Relaxed structures: GaP

One point defect at a time was put into GaP: P vacancy; Cu interstitial; H interstitial. The perfect cell has 32 atoms. Its lattice was held, and the atoms relaxed.

A neutral P vacancy in GaP (F-43m), 32-atom cell, spin-polarized, relaxed in PBE (VASP):
{"group": "I-43m", "cell": {"a": 11.012}, "sites": [["Ga", "8c", 0.1165, 0.1165, 0.1165], ["Ga", "24g", 0.1255, 0.3739, 0.3739], ["P", "6b", 0, 0, 0.5], ["P", "24g", 0.0003, 0.2476, 0.7524]]}

A neutral Cu interstitial in GaP (F-43m), 32-atom cell, relaxed in PBE (VASP):
{"group": "I-43m", "cell": {"a": 11.012}, "sites": [["Cu", "2a", 0, 0, 0], ["Ga", "8c", 0.2478, 0.2478, 0.7522], ["Ga", "12d", 0, 0.25, 0.5], ["Ga", "12e", 0, 0, 0.2543], ["P", "8c", 0.1263, 0.1263, 0.1263], ["P", "24g", 0.124, 0.3745, 0.3745]]}

A neutral H interstitial in GaP (F-43m), 32-atom cell, spin-polarized, relaxed in PBE (VASP):
{"group": "R3m", "cell": {"a": 15.573, "c": 9.536}, "sites": [["Ga", "3a", 0, 0, 0.2075], ["Ga", "9b", 0.0009, 0.5005, 0.2506], ["Ga", "9b", 0.0841, 0.1681, 0.913], ["Ga", "9b", 0.1726, 0.0863, 0.5905], ["Ga", "18c", 0.0835, 0.4162, 0.9155], ["H", "3a", 0, 0, 0.3917], ["P", "3a", 0, 0, 0.553], ["P", "9b", 0.0852, 0.1705, 0.1605], ["P", "9b", 0.1669, 0.3338, 0.8318], ["P", "9b", 0.1686, 0.0843, 0.8372], ["P", "18c", 0, 0.25, 0.499]]}
